Relaxed structures: NbW2MoS8

Shear strain was applied to NbW2MoS8 between [001] and [100]. The strain is the decrease of the right angle between them, in hundredths of a radian. Indices refer to the conventional cell of the ordered crystal (Pmm2). On the hexagonal axes of the simpler crystal in which Nb and Mo aren't told apart, [001] is of the type <10-10> and [100] is of the type <11-20>. Only the atoms relaxed in the strained cells.

NbW2MoS8 (Pmm2), +1.2% shear strain between [001] and [100], relaxed in r2SCAN+D3(BJ) (VASP):
{"group": "Pm", "cell": {"a": 3.216, "b": 12.201, "c": 5.57, "beta": 90.69}, "sites": [["Mo", "1a", 0.9986, 0, 0.8361], ["Nb", "1a", 0.4998, 0, 0.3295], ["S", "2c", 0.0021, 0.3735, 0.8334], ["S", "2c", 0.4971, 0.1262, 0.6713], ["S", "2c", 0.5021, 0.3736, 0.3333], ["S", "2c", 0.9984, 0.1288, 0.1626], ["W", "1b", 0.001, 0.5, 0.1666], ["W", "1b", 0.501, 0.5, 0.6667]]}

NbW2MoS8 (Pmm2), +1.2% shear strain between [001] and [100], relaxed in rev-vdW-DF2 (VASP):
{"group": "Pm", "cell": {"a": 3.211, "b": 12.19, "c": 5.566, "beta": 90.69}, "sites": [["Mo", "1a", 0.9993, 0, 0.8355], ["Nb", "1a", 0.5005, 0, 0.3302], ["S", "2c", 0.0015, 0.372, 0.8334], ["S", "2c", 0.4977, 0.1278, 0.6712], ["S", "2c", 0.5016, 0.372, 0.3333], ["S", "2c", 0.999, 0.1302, 0.1625], ["W", "1b", 0.0003, 0.5, 0.1666], ["W", "1b", 0.5003, 0.5, 0.6667]]}

NbW2MoS8 (Pmm2), +2.4% shear strain between [001] and [100], relaxed in r2SCAN+D3(BJ) (VASP):
{"group": "Pm", "cell": {"a": 3.216, "b": 12.201, "c": 5.571, "beta": 91.38}, "sites": [["Mo", "1a", 0.9977, 0, 0.836], ["Nb", "1a", 0.5001, 0, 0.3294], ["S", "2c", 0.0038, 0.3736, 0.8335], ["S", "2c", 0.4947, 0.1262, 0.6712], ["S", "2c", 0.5038, 0.3736, 0.3334], ["S", "2c", 0.9973, 0.1288, 0.1625], ["W", "1b", 0.0016, 0.5, 0.1667], ["W", "1b", 0.5015, 0.5, 0.6668]]}

NbW2MoS8 (Pmm2), +2.4% shear strain between [001] and [100], relaxed in rev-vdW-DF2 (VASP):
{"group": "Pm", "cell": {"a": 3.211, "b": 12.19, "c": 5.566, "beta": 91.38}, "sites": [["Mo", "1a", 0.9988, 0, 0.8355], ["Nb", "1a", 0.5013, 0, 0.3302], ["S", "2c", 0.0028, 0.372, 0.8335], ["S", "2c", 0.4956, 0.1278, 0.6712], ["S", "2c", 0.5029, 0.372, 0.3334], ["S", "2c", 0.9982, 0.1302, 0.1624], ["W", "1b", 0.0004, 0.5, 0.1667], ["W", "1b", 0.5003, 0.5, 0.6667]]}

NbW2MoS8 (Pmm2), +3.6% shear strain between [001] and [100], relaxed in r2SCAN+D3(BJ) (VASP):
{"group": "Pm", "cell": {"a": 3.216, "b": 12.201, "c": 5.571, "beta": 92.06}, "sites": [["Mo", "1a", 0.9962, 0, 0.8358], ["Nb", "1a", 0.4998, 0, 0.3291], ["S", "2c", 0.006, 0.3736, 0.8338], ["S", "2c", 0.4917, 0.1262, 0.6709], ["S", "2c", 0.5061, 0.3736, 0.3337], ["S", "2c", 0.9956, 0.1289, 0.1621], ["W", "1b", 0.0027, 0.5, 0.1669], ["W", "1b", 0.5026, 0.5, 0.667]]}

NbW2MoS8 (Pmm2), +3.6% shear strain between [001] and [100], relaxed in rev-vdW-DF2 (VASP):
{"group": "Pm", "cell": {"a": 3.212, "b": 12.19, "c": 5.567, "beta": 92.06}, "sites": [["Mo", "1a", 0.9967, 0, 0.8353], ["Nb", "1a", 0.5007, 0, 0.3299], ["S", "2c", 0.0056, 0.372, 0.8338], ["S", "2c", 0.4919, 0.1278, 0.6709], ["S", "2c", 0.5058, 0.372, 0.3337], ["S", "2c", 0.996, 0.1302, 0.1621], ["W", "1b", 0.002, 0.5, 0.1669], ["W", "1b", 0.5019, 0.5, 0.667]]}
